Relaxed structures: IrNiCuAl3

In IrNiCuAl3, every Ir atom was replaced by Ru, Rh or Pt. Each began in the structure of IrNiCuAl3, and the atoms and the lattice relaxed within its symmetry.

IrNiCuAl3 (P4mm), relaxed in r2SCAN (our DFT code):
{"group": "P4mm", "cell": {"a": 2.944, "c": 8.784}, "sites": [["Al", "1a", 0, 0, 0.3361], ["Al", "1a", 0, 0, 0.675], ["Al", "1a", 0, 0, 0.9881], ["Cu", "1b", 0.5, 0.5, 0.506], ["Ir", "1b", 0.5, 0.5, 0.164], ["Ni", "1b", 0.5, 0.5, 0.8308]]}

IrNiCuAl3 (P4mm), relaxed in LDA (VASP):
{"group": "P4mm", "cell": {"a": 2.926, "c": 8.693}, "sites": [["Al", "1a", 0, 0, 0.3375], ["Al", "1a", 0, 0, 0.6747], ["Al", "1a", 0, 0, 0.9872], ["Cu", "1b", 0.5, 0.5, 0.5065], ["Ir", "1b", 0.5, 0.5, 0.1641], ["Ni", "1b", 0.5, 0.5, 0.8301]]}

IrNiCuAl3 (P4mm), relaxed in vdW-DF2 (VASP):
{"group": "P4mm", "cell": {"a": 3.032, "c": 8.985}, "sites": [["Al", "1a", 0, 0, 0.3358], ["Al", "1a", 0, 0, 0.676], ["Al", "1a", 0, 0, 0.9872], ["Cu", "1b", 0.5, 0.5, 0.5073], ["Ir", "1b", 0.5, 0.5, 0.1641], ["Ni", "1b", 0.5, 0.5, 0.8296]]}

IrNiCuAl3 (P4mm), relaxed in r2SCAN+rVV10 (our DFT code):
{"group": "P4mm", "cell": {"a": 2.938, "c": 8.762}, "sites": [["Al", "1a", 0, 0, 0.3364], ["Al", "1a", 0, 0, 0.6748], ["Al", "1a", 0, 0, 0.988], ["Cu", "1b", 0.5, 0.5, 0.5059], ["Ir", "1b", 0.5, 0.5, 0.164], ["Ni", "1b", 0.5, 0.5, 0.8309]]}

IrNiCuAl3 (P4mm), relaxed in HSE12 (our DFT code):
{"group": "P4mm", "cell": {"a": 2.94, "c": 8.8}, "sites": [["Al", "1a", 0, 0, 0.3335], ["Al", "1a", 0, 0, 0.6772], ["Al", "1a", 0, 0, 0.9878], ["Cu", "1b", 0.5, 0.5, 0.5053], ["Ir", "1b", 0.5, 0.5, 0.1637], ["Ni", "1b", 0.5, 0.5, 0.8324]]}

IrNiCuAl3 (P4mm), relaxed in optB88-vdW (SIESTA):
{"group": "P4mm", "cell": {"a": 2.983, "c": 8.854}, "sites": [["Al", "1a", 0, 0, 0.3365], ["Al", "1a", 0, 0, 0.6749], ["Al", "1a", 0, 0, 0.988], ["Cu", "1b", 0.5, 0.5, 0.5063], ["Ir", "1b", 0.5, 0.5, 0.1641], ["Ni", "1b", 0.5, 0.5, 0.8302]]}

RuNiCuAl3 (P4mm), relaxed in LDA (VASP):
{"group": "P4mm", "cell": {"a": 2.948, "c": 8.534}, "sites": [["Al", "1a", 0, 0, 0.3289], ["Al", "1a", 0, 0, 0.6746], ["Al", "1a", 0, 0, 0.9972], ["Cu", "1b", 0.5, 0.5, 0.5041], ["Ni", "1b", 0.5, 0.5, 0.8296], ["Ru", "1b", 0.5, 0.5, 0.1656]]}

RuNiCuAl3 (P4mm), relaxed in r2SCAN+rVV10 (our DFT code):
{"group": "P4mm", "cell": {"a": 2.969, "c": 8.59}, "sites": [["Al", "1a", 0, 0, 0.3279], ["Al", "1a", 0, 0, 0.6746], ["Al", "1a", 0, 0, 0.9983], ["Cu", "1b", 0.5, 0.5, 0.5037], ["Ni", "1b", 0.5, 0.5, 0.83], ["Ru", "1b", 0.5, 0.5, 0.1656]]}

RuNiCuAl3 (P4mm), relaxed in HSE06 (our DFT code):
{"group": "P4mm", "cell": {"a": 2.965, "c": 8.727}, "sites": [["Al", "1a", 0, 0, 0.0018], ["Al", "1a", 0, 0, 0.3226], ["Al", "1a", 0, 0, 0.6769], ["Cu", "1b", 0.5, 0.5, 0.5019], ["Ni", "1b", 0.5, 0.5, 0.8321], ["Ru", "1b", 0.5, 0.5, 0.1646]]}

RuNiCuAl3 (P4mm), relaxed in optB88-vdW (SIESTA):
{"group": "P4mm", "cell": {"a": 3.008, "c": 8.725}, "sites": [["Al", "1a", 0, 0, 0.3288], ["Al", "1a", 0, 0, 0.6749], ["Al", "1a", 0, 0, 0.9972], ["Cu", "1b", 0.5, 0.5, 0.5039], ["Ni", "1b", 0.5, 0.5, 0.8295], ["Ru", "1b", 0.5, 0.5, 0.1656]]}

RhNiCuAl3 (P4mm), relaxed in r2SCAN (our DFT code):
{"group": "P4mm", "cell": {"a": 2.941, "c": 8.765}, "sites": [["Al", "1a", 0, 0, 0.3338], ["Al", "1a", 0, 0, 0.6751], ["Al", "1a", 0, 0, 0.9907], ["Cu", "1b", 0.5, 0.5, 0.5042], ["Ni", "1b", 0.5, 0.5, 0.8319], ["Rh", "1b", 0.5, 0.5, 0.1642]]}

RhNiCuAl3 (P4mm), relaxed in LDA (VASP):
{"group": "P4mm", "cell": {"a": 2.916, "c": 8.678}, "sites": [["Al", "1a", 0, 0, 0.3342], ["Al", "1a", 0, 0, 0.675], ["Al", "1a", 0, 0, 0.9904], ["Cu", "1b", 0.5, 0.5, 0.5044], ["Ni", "1b", 0.5, 0.5, 0.8316], ["Rh", "1b", 0.5, 0.5, 0.1643]]}

RhNiCuAl3 (P4mm), relaxed in r2SCAN+rVV10 (our DFT code):
{"group": "P4mm", "cell": {"a": 2.934, "c": 8.746}, "sites": [["Al", "1a", 0, 0, 0.334], ["Al", "1a", 0, 0, 0.675], ["Al", "1a", 0, 0, 0.9906], ["Cu", "1b", 0.5, 0.5, 0.5042], ["Ni", "1b", 0.5, 0.5, 0.832], ["Rh", "1b", 0.5, 0.5, 0.1642]]}

RhNiCuAl3 (P4mm), relaxed in HSE06 (our DFT code):
{"group": "P4mm", "cell": {"a": 2.944, "c": 8.781}, "sites": [["Al", "1a", 0, 0, 0.3319], ["Al", "1a", 0, 0, 0.6769], ["Al", "1a", 0, 0, 0.9901], ["Cu", "1b", 0.5, 0.5, 0.5035], ["Ni", "1b", 0.5, 0.5, 0.8334], ["Rh", "1b", 0.5, 0.5, 0.1641]]}

RhNiCuAl3 (P4mm), relaxed in optB88-vdW (SIESTA):
{"group": "P4mm", "cell": {"a": 2.979, "c": 8.85}, "sites": [["Al", "1a", 0, 0, 0.3341], ["Al", "1a", 0, 0, 0.6751], ["Al", "1a", 0, 0, 0.9904], ["Cu", "1b", 0.5, 0.5, 0.505], ["Ni", "1b", 0.5, 0.5, 0.8311], ["Rh", "1b", 0.5, 0.5, 0.1643]]}

PtNiCuAl3 (P4mm), relaxed in LDA (VASP):
{"group": "P4mm", "cell": {"a": 2.956, "c": 8.728}, "sites": [["Al", "1a", 0, 0, 0.3416], ["Al", "1a", 0, 0, 0.6754], ["Al", "1a", 0, 0, 0.9825], ["Cu", "1b", 0.5, 0.5, 0.5094], ["Ni", "1b", 0.5, 0.5, 0.8268], ["Pt", "1b", 0.5, 0.5, 0.1643]]}

PtNiCuAl3 (P4mm), relaxed in vdW-DF2 (VASP):
{"group": "P4mm", "cell": {"a": 3.095, "c": 8.901}, "sites": [["Al", "1a", 0, 0, 0.3402], ["Al", "1a", 0, 0, 0.6757], ["Al", "1a", 0, 0, 0.983], ["Cu", "1b", 0.5, 0.5, 0.5097], ["Ni", "1b", 0.5, 0.5, 0.8266], ["Pt", "1b", 0.5, 0.5, 0.1647]]}

PtNiCuAl3 (P4mm), relaxed in r2SCAN+rVV10 (our DFT code):
{"group": "P4mm", "cell": {"a": 2.971, "c": 8.801}, "sites": [["Al", "1a", 0, 0, 0.3406], ["Al", "1a", 0, 0, 0.6755], ["Al", "1a", 0, 0, 0.9833], ["Cu", "1b", 0.5, 0.5, 0.5088], ["Ni", "1b", 0.5, 0.5, 0.8274], ["Pt", "1b", 0.5, 0.5, 0.1643]]}

PtNiCuAl3 (P4mm), relaxed in HSE06 (our DFT code):
{"group": "P4mm", "cell": {"a": 3.021, "c": 8.634}, "sites": [["Al", "1a", 0, 0, 0.3378], ["Al", "1a", 0, 0, 0.6758], ["Al", "1a", 0, 0, 0.9847], ["Cu", "1b", 0.5, 0.5, 0.5072], ["Ni", "1b", 0.5, 0.5, 0.8306], ["Pt", "1b", 0.5, 0.5, 0.1638]]}

PtNiCuAl3 (P4mm), relaxed in HSE12 (our DFT code):
{"group": "P4mm", "cell": {"a": 3.018, "c": 8.621}, "sites": [["Al", "1a", 0, 0, 0.3376], ["Al", "1a", 0, 0, 0.676], ["Al", "1a", 0, 0, 0.9846], ["Cu", "1b", 0.5, 0.5, 0.507], ["Ni", "1b", 0.5, 0.5, 0.8308], ["Pt", "1b", 0.5, 0.5, 0.1639]]}

PtNiCuAl3 (P4mm), relaxed in optB88-vdW (SIESTA):
{"group": "P4mm", "cell": {"a": 3.029, "c": 8.826}, "sites": [["Al", "1a", 0, 0, 0.3407], ["Al", "1a", 0, 0, 0.675], ["Al", "1a", 0, 0, 0.9838], ["Cu", "1b", 0.5, 0.5, 0.5087], ["Ni", "1b", 0.5, 0.5, 0.8273], ["Pt", "1b", 0.5, 0.5, 0.1645]]}
